Crystal record: MnCr2CoB2 (Cm)

This crystal was modelled from MnFe2CoB2 (Cm; itself made from Fe2B by substitution) by replacing Fe by Cr.

How was it computed?
We optimised the atoms and lattice with plane-wave PBEsol in VASP, keeping the symmetry. For comparison we relaxed it with the machine-learned potential PET-OMat-S.

Computing times, on virtual CPUs of a shared server
Method | k-points | One run
PBEsol (VASP) | 11×11×11 | 76 s on 4 CPUs
PET-OMat-S | n/a | under 1 s on 1 CPU
One run is the wall time to compute the 6-atom cell from scratch, at fixed geometry with those k-points, plus any analysis of its bands, orbitals and charges, which differs between methods.

The density of states is a broadened average over interpolated bands, and can be 20% or more from the value at the Fermi level itself. The properties listed below are for a state with no moment on Co, Cr or Mn. The formation energy's elemental references include antiferromagnetic fcc Mn.

Where are the atoms?
The crystal is monoclinic (Cm). Its primitive cell in extended XYZ format, in Å:
6
Lattice="3.5902 -2.0564 0.0014 3.5902 2.0564 0.0014 -3.5888 0 3.5395" pbc="T T T"
B 3.577 1.022 0.009
B 3.577 -1.022 0.009
Mn 5.4 0 0.645
Cr -1.808 0 2.885
Cr 0.649 0 1.774
Co 2.968 0 1.765

What does the calculation predict?
Property | PBEsol | PET-OMat-S
Formation energy (eV/atom) | −0.420 | −0.360
Volume per atom (Å³) | 8.71 | 9.01
Bulk modulus (GPa) | n/a | 252
Density of states at E_F (states/eV per atom) | 0.65 | n/a

It has no band gap in PBEsol, and the states at the Fermi level are mainly Cr d and Mn d.

What is known of its stability?
At 0 K, PET-OMat-S finds no imaginary vibration in a supercell of 48 atoms.